Relaxed structures: Pd4Te

Films of Pd4Te with (110) faces were cut to different thicknesses. Each has the bulk's composition, and bare surfaces. The in-plane lattice was held at the bulk's, and all atoms relaxed.

The (110) surface of Pd4Te (P-421c), 3.8 Å film, relaxed in r2SCAN:
10
Lattice="5.7817 0 0 0 7.7055 0 0 0 15.8896" pbc="T T F"
Pd 0.833 0.498 6.68
Pd 3.724 3.355 6.68
Pd 1.993 5.449 7.24
Pd 4.884 6.109 7.24
Te 3.02 0 7.945
Te 0.13 3.853 7.945
Pd 4.884 1.597 8.65
Pd 1.993 2.256 8.65
Pd 3.724 4.35 9.21
Pd 0.833 7.208 9.21

The (110) surface of Pd4Te (P-421c), 3.8 Å film, relaxed in PBEsol:
10
Lattice="5.7447 0 0 0 7.6164 0 0 0 15.8896" pbc="T T F"
Pd 0.818 0.548 6.724
Pd 3.69 3.26 6.724
Pd 1.986 5.385 7.197
Pd 4.858 6.04 7.197
Te 3.01 0 7.945
Te 0.137 3.808 7.945
Pd 4.858 1.576 8.692
Pd 1.986 2.232 8.692
Pd 3.69 4.357 9.165
Pd 0.818 7.068 9.165

The (110) surface of Pd4Te (P-421c), 11.4 Å film, relaxed in r2SCAN:
30
Lattice="5.7817 0 0 0 7.7055 0 0 0 23.5059" pbc="T T F"
Pd 0.299 1.14 6.898
Pd 3.19 2.713 6.898
Te 2.734 0.021 7.039
Te 5.625 3.831 7.039
Pd 2.045 5.239 7.679
Pd 4.936 6.319 7.679
Pd 4.199 1.147 8.877
Pd 1.308 2.706 8.877
Pd 4.063 4.073 9.191
Pd 1.172 7.485 9.191
Pd 1.307 4.964 10.336
Pd 4.198 6.594 10.336
Pd 2.538 1.349 11.029
Pd 5.429 2.504 11.029
Te 0.321 0 11.753
Te 3.211 3.853 11.753
Pd 5.429 5.201 12.477
Pd 2.538 6.357 12.477
Pd 4.198 1.111 13.17
Pd 1.307 2.742 13.17
Pd 1.172 0.22 14.315
Pd 4.063 3.632 14.315
Pd 1.308 5 14.629
Pd 4.199 6.559 14.629
Pd 4.936 1.386 15.827
Pd 2.045 2.466 15.827
Te 5.625 3.874 16.467
Te 2.734 7.684 16.467
Pd 3.19 4.993 16.608
Pd 0.299 6.565 16.608

The (110) surface of Pd4Te (P-421c), 11.4 Å film, relaxed in PBEsol:
30
Lattice="5.7447 0 0 0 7.6164 0 0 0 23.5059" pbc="T T F"
Pd 0.353 1.097 6.984
Pd 3.225 2.711 6.984
Te 2.841 0.058 7.14
Te 5.713 3.75 7.14
Pd 2.171 5.203 7.783
Pd 5.044 6.222 7.783
Pd 4.265 1.189 8.987
Pd 1.392 2.619 8.987
Pd 4.126 3.999 9.256
Pd 1.253 7.426 9.256
Pd 1.027 4.934 10.234
Pd 3.899 6.491 10.234
Pd 2.424 1.295 11.132
Pd 5.297 2.513 11.132
Te 0.055 0 11.753
Te 2.927 3.808 11.753
Pd 5.297 5.103 12.373
Pd 2.424 6.321 12.373
Pd 3.899 1.126 13.272
Pd 1.027 2.683 13.272
Pd 1.253 0.19 14.25
Pd 4.126 3.618 14.25
Pd 1.392 4.997 14.519
Pd 4.265 6.427 14.519
Pd 5.044 1.394 15.723
Pd 2.171 2.414 15.723
Te 5.713 3.867 16.366
Te 2.841 7.558 16.366
Pd 3.225 4.905 16.522
Pd 0.353 6.519 16.522

The (110) surface of Pd4Te (P-421c), 15.2 Å film, relaxed in r2SCAN:
40
Lattice="5.7817 0 0 0 7.7055 0 0 0 27.3141" pbc="T T F"
Te 0.383 3.903 6.826
Te 3.274 7.655 6.826
Pd 5.589 1.416 7.216
Pd 2.698 2.436 7.216
Pd 2.336 5.247 7.815
Pd 5.227 6.311 7.815
Pd 1.601 0.108 8.809
Pd 4.492 3.745 8.809
Pd 4.2 0.97 9.428
Pd 1.309 2.883 9.428
Pd 0.663 5.431 10.082
Pd 3.554 6.128 10.082
Pd 2.281 1.191 11.402
Pd 5.172 2.662 11.402
Te 2.827 3.866 11.407
Te 5.718 7.692 11.407
Pd 4.98 5.356 12.39
Pd 2.089 6.203 12.39
Pd 4.048 0.561 13.342
Pd 1.157 3.292 13.342
Pd 1.157 0.561 13.972
Pd 4.048 3.292 13.972
Pd 2.089 5.356 14.924
Pd 4.98 6.203 14.924
Pd 5.172 1.191 15.912
Pd 2.281 2.662 15.912
Te 5.718 3.866 15.907
Te 2.827 7.692 15.907
Pd 3.554 5.431 17.232
Pd 0.663 6.128 17.232
Pd 1.309 0.97 17.886
Pd 4.2 2.883 17.886
Pd 4.492 0.108 18.505
Pd 1.601 3.745 18.505
Pd 5.227 5.247 19.499
Pd 2.336 6.311 19.499
Pd 2.698 1.416 20.098
Pd 5.589 2.436 20.098
Te 3.274 3.903 20.488
Te 0.383 7.655 20.488

The (110) surface of Pd4Te (P-421c), 15.2 Å film, relaxed in PBEsol:
40
Lattice="5.7447 0 0 0 7.6164 0 0 0 27.3141" pbc="T T F"
Te 0.379 3.862 6.941
Te 3.251 7.562 6.941
Pd 5.589 1.382 7.271
Pd 2.717 2.427 7.271
Pd 2.334 5.193 7.901
Pd 5.206 6.232 7.901
Pd 1.553 0.077 8.921
Pd 4.426 3.731 8.921
Pd 4.128 1.025 9.438
Pd 1.255 2.783 9.438
Pd 0.673 5.298 10.149
Pd 3.545 6.126 10.149
Pd 2.276 1.187 11.439
Pd 5.148 2.621 11.439
Te 2.805 3.826 11.387
Te 5.678 7.598 11.387
Pd 4.953 5.282 12.416
Pd 2.081 6.143 12.416
Pd 4.033 0.563 13.342
Pd 1.161 3.246 13.342
Pd 1.161 0.563 13.972
Pd 4.033 3.246 13.972
Pd 2.081 5.282 14.898
Pd 4.953 6.143 14.898
Pd 5.148 1.187 15.875
Pd 2.276 2.621 15.875
Te 5.678 3.826 15.927
Te 2.805 7.598 15.927
Pd 3.545 5.298 17.165
Pd 0.673 6.126 17.165
Pd 1.255 1.025 17.876
Pd 4.128 2.783 17.876
Pd 4.426 0.077 18.393
Pd 1.553 3.731 18.393
Pd 5.206 5.193 19.413
Pd 2.334 6.232 19.413
Pd 2.717 1.382 20.043
Pd 5.589 2.427 20.043
Te 3.251 3.862 20.373
Te 0.379 7.562 20.373
